Crystal record: AuCuIn (Cmcm)

The starting structure is that of In (I4/mmm), with 1/3 of the In replaced by Au and 1/3 of the In replaced by Cu in one ordered arrangement.

PBE: plane-wave DFT (VASP), gave the structure
SevenNet-l3i5: machine-learned potential, relaxed for itself

Computing times, on virtual CPUs of a shared server
Method | k-points | One run
PBE (VASP) | 13×13×9 | 2.5 min on 6 CPUs
SevenNet-l3i5 | n/a | under 1 s on 1 CPU
One run is the wall time to compute the 6-atom cell from scratch, at fixed geometry with those k-points, plus any analysis of its bands, orbitals and charges, which differs between methods.

The density of states is a broadened average over interpolated bands, and can be 20% or more from the value at the Fermi level itself.

Orthorhombic, Cmcm (No. 63), with a = 3.261 Å, b = 14.347 Å, c = 4.517 Å
Cu 4c (0, 0.0570, 3/4)
In 4c (0, 0.5978, 1/4)
Au 4c (0, 0.2856, 1/4)

Property | PBE | SevenNet-l3i5
Formation energy (eV/atom) | −0.051 | −0.064
Volume per atom (Å³) | 17.61 | 17.53
Bulk modulus (GPa) | n/a | 97
Density of states at E_F (states/eV per atom) | 0.28 | n/a

It has no band gap in PBE.

At 0 K, SevenNet-l3i5 finds no imaginary vibration in a supercell of 48 atoms.